Relaxed structures: CdHgSSe

Films of CdHgSSe with (11-20) faces were cut to different thicknesses. Each has the bulk's composition, and bare surfaces. Indices refer to the conventional cell of the ordered crystal (R3m). The in-plane lattice was held at the bulk's, and all atoms relaxed.

The (11-20) surface of CdHgSSe (R3m), 4.3 Å film, relaxed in PBE (VASP):
8
Lattice="7.4655 0 0 -2.4973 7.0494 0 0 0 15.1589" pbc="T T F"
Se 1.091 4.491 6.223
S 6.013 1.039 6.393
Hg -1.108 3.432 7.225
Cd 1.45 6.899 7.212
Cd 2.698 3.374 7.947
Hg -2.356 6.957 7.934
S 4.764 4.564 8.766
Se 2.34 0.966 8.936

The (11-20) surface of CdHgSSe (R3m), 6.5 Å film, relaxed in PBE (VASP):
12
Lattice="7.4655 0 0 -2.4973 7.0494 0 0 0 17.3178" pbc="T T F"
Se 1.277 4.422 6.296
S 6.147 0.908 6.412
Hg -1.015 3.35 6.934
Cd 1.408 6.956 6.9
Hg 7.128 0.067 8.659
Se 2.283 0.999 8.659
Cd 2.392 3.705 8.659
S 4.864 4.488 8.659
Hg -1.015 3.35 10.383
Cd 1.408 6.956 10.417
S 6.147 0.908 10.906
Se 1.277 4.422 11.022

The (11-20) surface of CdHgSSe (R3m), 8.6 Å film, relaxed in PBE (VASP):
16
Lattice="7.4655 0 0 -2.4973 7.0494 0 0 0 19.4767" pbc="T T F"
Se 1.199 4.425 6.223
S 6.128 1.001 6.373
Cd 1.496 6.899 7.029
Hg -1.047 3.42 7.15
Hg 4.894 6.956 8.236
Cd 2.454 3.608 8.413
Se 2.383 0.943 8.779
S 4.85 4.47 8.813
S 6.099 0.945 10.664
Se 1.134 4.468 10.698
Cd 3.702 0.083 11.063
Hg 6.143 3.431 11.241
Hg -2.295 6.945 12.327
Cd 2.744 3.374 12.448
S 4.879 4.526 13.103
Se 2.448 0.9 13.254
